Relaxed structures: ScCo3B2

In ScCo3B2, every Sc atom was replaced by Y or Lu. Each began in the structure of ScCo3B2, and the atoms and the lattice relaxed within its symmetry.

ScCo3B2 (P6/mmm), relaxed in LDA (VASP):
{"group": "P6/mmm", "cell": {"a": 4.802, "c": 2.909}, "sites": [["B", "2c", "1/3", "2/3", 0], ["Co", "3g", 0, 0.5, 0.5], ["Sc", "1a", 0, 0, 0]]}

ScCo3B2 (P6/mmm), relaxed in revTPSS (VASP):
{"group": "P6/mmm", "cell": {"a": 4.853, "c": 2.933}, "sites": [["B", "2c", "1/3", "2/3", 0], ["Co", "3g", 0, 0.5, 0.5], ["Sc", "1a", 0, 0, 0]]}

YCo3B2 (P6/mmm), relaxed in PBEsol (our DFT code):
{"group": "P6/mmm", "cell": {"a": 4.953, "c": 2.973}, "sites": [["B", "2c", "1/3", "2/3", 0], ["Co", "3g", 0, 0.5, 0.5], ["Y", "1a", 0, 0, 0]]}

YCo3B2 (P6/mmm), relaxed in revTPSS (VASP):
{"group": "P6/mmm", "cell": {"a": 4.962, "c": 2.973}, "sites": [["B", "2c", "1/3", "2/3", 0], ["Co", "3g", 0, 0.5, 0.5], ["Y", "1a", 0, 0, 0]]}

LuCo3B2 (P6/mmm), relaxed in revTPSS (VASP):
{"group": "P6/mmm", "cell": {"a": 4.855, "c": 2.94}, "sites": [["B", "2c", "1/3", "2/3", 0], ["Co", "3g", 0, 0.5, 0.5], ["Lu", "1a", 0, 0, 0]]}

YCo3B2 (P6/mmm), held on the lattice of ScCo3B2, spin-polarized, relaxed in r2SCAN (our DFT code):
{"group": "P6/mmm", "cell": {"a": 4.881, "c": 2.915}, "sites": [["B", "2c", "1/3", "2/3", 0], ["Co", "3g", 0, 0.5, 0.5], ["Y", "1a", 0, 0, 0]]}

YCo3B2 (P6/mmm), held on the lattice of ScCo3B2, spin-polarized, relaxed in PBEsol (our DFT code):
{"group": "P6/mmm", "cell": {"a": 4.841, "c": 2.933}, "sites": [["B", "2c", "1/3", "2/3", 0], ["Co", "3g", 0, 0.5, 0.5], ["Y", "1a", 0, 0, 0]]}

YCo3B2 (P6/mmm), held on the lattice of ScCo3B2, spin-polarized, relaxed in LDA (VASP):
{"group": "P6/mmm", "cell": {"a": 4.802, "c": 2.909}, "sites": [["B", "2c", "1/3", "2/3", 0], ["Co", "3g", 0, 0.5, 0.5], ["Y", "1a", 0, 0, 0]]}

YCo3B2 (P6/mmm), held on the lattice of ScCo3B2, spin-polarized, relaxed in revTPSS (VASP):
{"group": "P6/mmm", "cell": {"a": 4.853, "c": 2.933}, "sites": [["B", "2c", "1/3", "2/3", 0], ["Co", "3g", 0, 0.5, 0.5], ["Y", "1a", 0, 0, 0]]}
